Relaxed structures: SrCl2

In SrCl2, one Cl atom in 16 was replaced by O, Se or Br. All runs used one cell of 24 atoms, in which the atoms and the lattice relaxed.

SrCl2 (Pnnm), relaxed in PBE (CP2K):
{"group": "Pnnm", "cell": {"a": 6.729, "b": 6.748, "c": 4.56}, "sites": [["Cl", "4g", 0.2129, 0.1733, 0.5], ["Sr", "2a", 0, 0, 0]]}

Br substituting for Cl in SrCl2 (Pnnm), 1 in 16, relaxed in PBEsol (VASP):
24
Lattice="-6.695 6.6931 0 6.6324 6.6296 0 0.0313 -6.6614 -8.9152" pbc="T T T"
Cl -2.07 -1.982 -8.914
Cl 4.494 -1.934 -8.911
Sr 6.635 -0.02 -8.897
Cl 1.183 -1.38 -6.686
Cl 5.404 1.349 -6.686
Br -1.141 1.476 -6.686
Sr 3.294 3.322 -6.686
Sr -3.428 3.392 -6.686
Cl 1.213 5.326 -6.686
Cl 4.562 4.647 -4.459
Cl -2.201 4.759 -4.462
Sr -0.06 6.673 -4.476
Sr 0.066 -0.063 -4.39
Cl 2.145 1.919 -4.445
Cl -4.614 2.025 -4.447
Cl 1.214 5.256 -2.312
Cl -1.226 1.348 -2.24
Sr -3.321 3.331 -2.229
Sr 3.342 3.299 -2.229
Cl -1.257 8.01 -2.218
Cl -5.449 5.288 -2.145
Sr 0.035 6.598 -0.068
Cl 2.114 8.58 -0.013
Cl -4.645 8.687 -0.011

Br substituting for Cl in SrCl2 (Pnnm), 1 in 16, relaxed in PBE (CP2K):
24
Lattice="-6.7932 6.7956 0 6.732 6.7335 0 0.0306 -6.7645 -9.145" pbc="T T T"
Cl -2.151 -1.989 -9.138
Sr 6.738 -0.021 -9.126
Cl 1.147 -1.43 -6.859
Cl 5.542 1.4 -6.859
Br -1.084 1.575 -6.859
Sr 3.334 3.353 -6.859
Sr -3.481 3.457 -6.859
Cl 1.192 5.377 -6.859
Cl 2.233 1.899 -4.551
Cl -4.635 2.03 -4.568
Cl 4.581 4.745 -4.579
Cl -2.277 4.865 -4.571
Sr -0.055 6.774 -4.591
Sr 0.053 -0.061 -4.508
Cl 1.195 5.324 -2.359
Cl -1.215 1.381 -2.295
Sr -3.373 3.383 -2.286
Sr 3.39 3.352 -2.286
Cl -1.246 8.146 -2.277
Cl -5.567 5.355 -2.213
Sr 0.023 6.704 -0.064
Cl 4.486 4.834 -0.002
Cl 2.202 8.664 -0.021
Cl -4.666 8.794 -0.005
